Relaxed structures: In3AlP4

A uniaxial stress strained In3AlP4 along [0001]. Positive strain is tensile. Indices refer to the conventional cell of the ordered crystal (R-3m). On the cubic axes of the simpler crystal in which Al and In aren't told apart, [0001] is of the type <111>. The atoms and the rest of the lattice relaxed, so that the only stress is the imposed one.

In3AlP4 (R-3m), -3% uniaxial strain along [0001], relaxed in r2SCAN (VASP):
{"group": "R-3m", "cell": {"a": 3.848, "c": 36.266}, "sites": [["Al", "3a", 0, 0, 0], ["In", "3b", 0, 0, 0.5], ["In", "6c", 0, 0, 0.2525], ["P", "6c", 0, 0, 0.1235], ["P", "6c", 0, 0, 0.3687]]}

In3AlP4 (R-3m), -3% uniaxial strain along [0001], relaxed in PBEsol (Quantum ESPRESSO):
{"group": "R-3m", "cell": {"a": 3.827, "c": 35.977}, "sites": [["Al", "3a", 0, 0, 0], ["In", "3b", 0, 0, 0.5], ["In", "6c", 0, 0, 0.2528], ["P", "6c", 0, 0, 0.1235], ["P", "6c", 0, 0, 0.3686]]}

In3AlP4 (R-3m), -1.5% uniaxial strain along [0001], relaxed in r2SCAN (VASP):
{"group": "R-3m", "cell": {"a": 3.827, "c": 36.826}, "sites": [["Al", "3a", 0, 0, 0], ["In", "3b", 0, 0, 0.5], ["In", "6c", 0, 0, 0.2527], ["P", "6c", 0, 0, 0.1235], ["P", "6c", 0, 0, 0.3689]]}

In3AlP4 (R-3m), -1.5% uniaxial strain along [0001], relaxed in PBEsol (Quantum ESPRESSO):
{"group": "R-3m", "cell": {"a": 3.806, "c": 36.534}, "sites": [["Al", "3a", 0, 0, 0], ["In", "3b", 0, 0, 0.5], ["In", "6c", 0, 0, 0.2529], ["P", "6c", 0, 0, 0.1236], ["P", "6c", 0, 0, 0.3688]]}

In3AlP4 (R-3m), +1.5% uniaxial strain along [0001], relaxed in r2SCAN (VASP):
{"group": "R-3m", "cell": {"a": 3.791, "c": 37.948}, "sites": [["Al", "3a", 0, 0, 0], ["In", "3b", 0, 0, 0.5], ["In", "6c", 0, 0, 0.2528], ["P", "6c", 0, 0, 0.1236], ["P", "6c", 0, 0, 0.3691]]}

In3AlP4 (R-3m), +1.5% uniaxial strain along [0001], relaxed in PBEsol (Quantum ESPRESSO):
{"group": "R-3m", "cell": {"a": 3.767, "c": 37.646}, "sites": [["Al", "3a", 0, 0, 0], ["In", "3b", 0, 0, 0.5], ["In", "6c", 0, 0, 0.2529], ["P", "6c", 0, 0, 0.1237], ["P", "6c", 0, 0, 0.3691]]}

In3AlP4 (R-3m), +3% uniaxial strain along [0001], relaxed in r2SCAN (VASP):
{"group": "R-3m", "cell": {"a": 3.775, "c": 38.509}, "sites": [["Al", "3a", 0, 0, 0], ["In", "3b", 0, 0, 0.5], ["In", "6c", 0, 0, 0.2528], ["P", "6c", 0, 0, 0.1237], ["P", "6c", 0, 0, 0.3692]]}

In3AlP4 (R-3m), +3% uniaxial strain along [0001], relaxed in PBEsol (Quantum ESPRESSO):
{"group": "R-3m", "cell": {"a": 3.749, "c": 38.203}, "sites": [["Al", "3a", 0, 0, 0], ["In", "3b", 0, 0, 0.5], ["In", "6c", 0, 0, 0.2529], ["P", "6c", 0, 0, 0.1237], ["P", "6c", 0, 0, 0.3691]]}

In3AlP4 (R-3m), +3% uniaxial strain along [0001], other dimensions held, relaxed in r2SCAN (VASP):
{"group": "R-3m", "cell": {"a": 3.808, "c": 38.509}, "sites": [["Al", "3a", 0, 0, 0], ["In", "3b", 0, 0, 0.5], ["In", "6c", 0, 0, 0.2528], ["P", "6c", 0, 0, 0.1237], ["P", "6c", 0, 0, 0.3691]]}

In3AlP4 (R-3m), +3% uniaxial strain along [0001], other dimensions held, relaxed in PBEsol (Quantum ESPRESSO):
{"group": "R-3m", "cell": {"a": 3.786, "c": 38.203}, "sites": [["Al", "3a", 0, 0, 0], ["In", "3b", 0, 0, 0.5], ["In", "6c", 0, 0, 0.2529], ["P", "6c", 0, 0, 0.1237], ["P", "6c", 0, 0, 0.369]]}
